Trigonal KNi2IO6 from first principles

This crystal was built from AgNi2IO6 (R3) by replacing Ag by K. Relaxed with PBEsol (VASP) in place of PBEsol (our DFT code), this cell has proportions that differ by 7%, so its geometry is uncertain.

PBEsol: plane-wave DFT (our DFT code), gave the structure
PET-OMat-S: machine-learned potential, relaxed for itself
HSE06: hybrid DFT (our DFT code), relaxed for itself

Computing times, on virtual CPUs of a shared Intel Xeon server
Method | k-points | One run
PBEsol (our DFT code) | 7×7×7 | 2.4 min on 2 CPUs
PBE0 (our DFT code) | 3×3×3 | 4.3 min on 1 CPU
HSE06 (our DFT code) | 7×7×7 | 6.1 min on 16 CPUs
HSE06 (VASP) | 4×4×4 | not given
PET-OMat-S | n/a | under 1 s on 1 CPU
PBEsol+DMFT (w2dynamics) | 8×8×8 | not given
One run is the wall time to compute the 10-atom cell from scratch, at fixed geometry with those k-points, plus any analysis of its bands, orbitals and charges, which differs between methods. Semilocal runs correct the energies, forces and stresses of PBE0 (our DFT code) for a coarse k-mesh, and a single run's time leaves them out. DMFT's k-points and times are for primitive cells, which can have fewer atoms, and one run covers its bands and all the iterations of its loop.

PBEsol often misses the gap of magnetic compounds like this one. The formation energy's elemental references include the I2 molecule. Bulk KNi2IO6 was computed with parallel spins. At its relaxed geometry under PBEsol, the lower of two antiparallel starts ends about 150 meV per magnetic atom lower, so the moment, gap and stability given are not the ground state's. A review of the runs doubts the spin moment per atom, volume per atom, bulk modulus and formation energy from PBEsol (our DFT code), as the run may have ended in a false, metastable or unconverged electronic or spin state.

The crystal is trigonal (R3). Its primitive cell in POSCAR format:
KNi2IO6
1.0
0 3.0629 -4.8778
2.6525 -1.5314 -4.8778
-2.6525 -1.5314 -4.8778
O Ni K I
6 2 1 1
Direct
0.2215 0.5291 0.8737
0.5291 0.8737 0.2215
0.8737 0.2215 0.5291
0.4808 0.0817 0.6131
0.0817 0.6131 0.4808
0.6131 0.4808 0.0817
0.7932 0.7932 0.7932
0.2735 0.2735 0.2735
0.0058 0.0058 0.0058
0.4752 0.4752 0.4752

Property | PBEsol | PET-OMat-S | HSE06
Formation energy (eV/atom) | −0.686 | n/a | −0.935
Spin moment per atom (μB) | 0.39 | n/a | 0.40
Volume per atom (Å³) | 11.89 | 12.57 | 12.14
Bulk modulus (GPa) | n/a | 101 | n/a
Highest TO phonon at Γ (cm⁻¹) | 652 | 685 | n/a

It has no band gap in PBEsol. In VASP, PBEsol converged to another spin state. Dynamical mean-field theory (PBEsol+DMFT in w2dynamics; U = 8.9 eV and J = 0.93 eV on Ni d; a static U of 3 eV on I p and 8 eV on O p) describes the paramagnet at 600 K. Such results depend on U and J, and a gap is typically 0.6 eV off. The paramagnet is an insulator, whose states are 59% Ni d just below the gap and 6% just above. It has a gap of about 1.8 eV and unscreened d moments of up to 1.9 μB.

At 0 K, PBEsol finds it unstable against strain.